Relaxed structures: YPt2Al

One point defect at a time was put into YPt2Al: Pt vacancy; Al-on-Pt antisite. The perfect cell has 32 atoms. Its lattice was held, and the atoms relaxed.

YPt2Al (R-3m), relaxed in PBEsol:
{"group": "R-3m", "cell": {"a": 4.326, "c": 13.755}, "sites": [["Al", "3b", 0, 0, 0.5], ["Pt", "6c", 0, 0, 0.2142], ["Y", "3a", 0, 0, 0]]}

A neutral Pt vacancy in YPt2Al (R-3m), 32-atom cell, relaxed in r2SCAN:
{"group": "R3m", "cell": {"a": 8.656, "c": 28.202}, "sites": [["Al", "3a", 0, 0, 0.2478], ["Al", "3a", 0, 0, 0.7513], ["Al", "9b", 0.0016, 0.5008, 0.2541], ["Al", "9b", 0.1678, 0.3356, 0.0828], ["Pt", "3a", 0, 0, 0.104], ["Pt", "3a", 0, 0, 0.3933], ["Pt", "3a", 0, 0, 0.6075], ["Pt", "9b", 0.0008, 0.5004, 0.8949], ["Pt", "9b", 0.0011, 0.5005, 0.3927], ["Pt", "9b", 0.0123, 0.5061, 0.6025], ["Pt", "9b", 0.1671, 0.3343, 0.4419], ["Y", "3a", 0, 0, 0.5017], ["Y", "3a", 0, 0, 0.9963], ["Y", "9b", 0.0019, 0.501, 0.001], ["Y", "9b", 0.1732, 0.3464, 0.8318]]}

A neutral Pt vacancy in YPt2Al (R-3m), 32-atom cell, relaxed in PBEsol:
{"group": "R3m", "cell": {"a": 8.651, "c": 27.511}, "sites": [["Al", "3a", 0, 0, 0.2472], ["Al", "3a", 0, 0, 0.7495], ["Al", "9b", 0.0013, 0.5007, 0.2543], ["Al", "9b", 0.1674, 0.3347, 0.0832], ["Pt", "3a", 0, 0, 0.1048], ["Pt", "3a", 0, 0, 0.3936], ["Pt", "3a", 0, 0, 0.6092], ["Pt", "9b", 0.0006, 0.5003, 0.3917], ["Pt", "9b", 0.0098, 0.5049, 0.6035], ["Pt", "9b", 0.1668, 0.3336, 0.2272], ["Pt", "9b", 0.1674, 0.3348, 0.4422], ["Y", "3a", 0, 0, 0.5019], ["Y", "3a", 0, 0, 0.9964], ["Y", "9b", 0.005, 0.5025, 0.0008], ["Y", "9b", 0.1712, 0.3425, 0.832]]}

A neutral Al-on-Pt antisite in YPt2Al (R-3m), 32-atom cell, relaxed in r2SCAN (doubtful: the cell, or its vacuum, may be too small for this result):
{"group": "R3m", "cell": {"a": 8.656, "c": 28.202}, "sites": [["Al", "3a", 0, 0, 0.2392], ["Al", "3a", 0, 0, 0.7456], ["Al", "3a", 0, 0, 0.8964], ["Al", "9b", 0.0064, 0.5032, 0.7489], ["Al", "9b", 0.0339, 0.5169, 0.2665], ["Pt", "3a", 0, 0, 0.1022], ["Pt", "3a", 0, 0, 0.4], ["Pt", "3a", 0, 0, 0.6504], ["Pt", "9b", 0.0056, 0.5028, 0.3817], ["Pt", "9b", 0.021, 0.5105, 0.5963], ["Pt", "9b", 0.1687, 0.3374, 0.4385], ["Pt", "9b", 0.1707, 0.3414, 0.2292], ["Y", "3a", 0, 0, 0.5069], ["Y", "3a", 0, 0, 0.9995], ["Y", "9b", 0.0457, 0.5228, 0.9988], ["Y", "9b", 0.1692, 0.3384, 0.8265]]}

A neutral Al-on-Pt antisite in YPt2Al (R-3m), 32-atom cell, relaxed in PBEsol (doubtful: the cell, or its vacuum, may be too small for this result):
{"group": "R3m", "cell": {"a": 8.651, "c": 27.511}, "sites": [["Al", "3a", 0, 0, 0.2386], ["Al", "3a", 0, 0, 0.7475], ["Al", "3a", 0, 0, 0.8935], ["Al", "9b", 0.0061, 0.5031, 0.7489], ["Al", "9b", 0.0336, 0.5168, 0.2674], ["Pt", "3a", 0, 0, 0.1016], ["Pt", "3a", 0, 0, 0.4009], ["Pt", "3a", 0, 0, 0.6503], ["Pt", "9b", 0.0071, 0.5035, 0.3806], ["Pt", "9b", 0.0205, 0.5103, 0.5971], ["Pt", "9b", 0.1687, 0.3374, 0.4395], ["Pt", "9b", 0.1703, 0.3405, 0.2283], ["Y", "3a", 0, 0, 0.5072], ["Y", "3a", 0, 0, 0.9984], ["Y", "9b", 0.0469, 0.5235, 0.9989], ["Y", "9b", 0.1704, 0.3408, 0.8266]]}
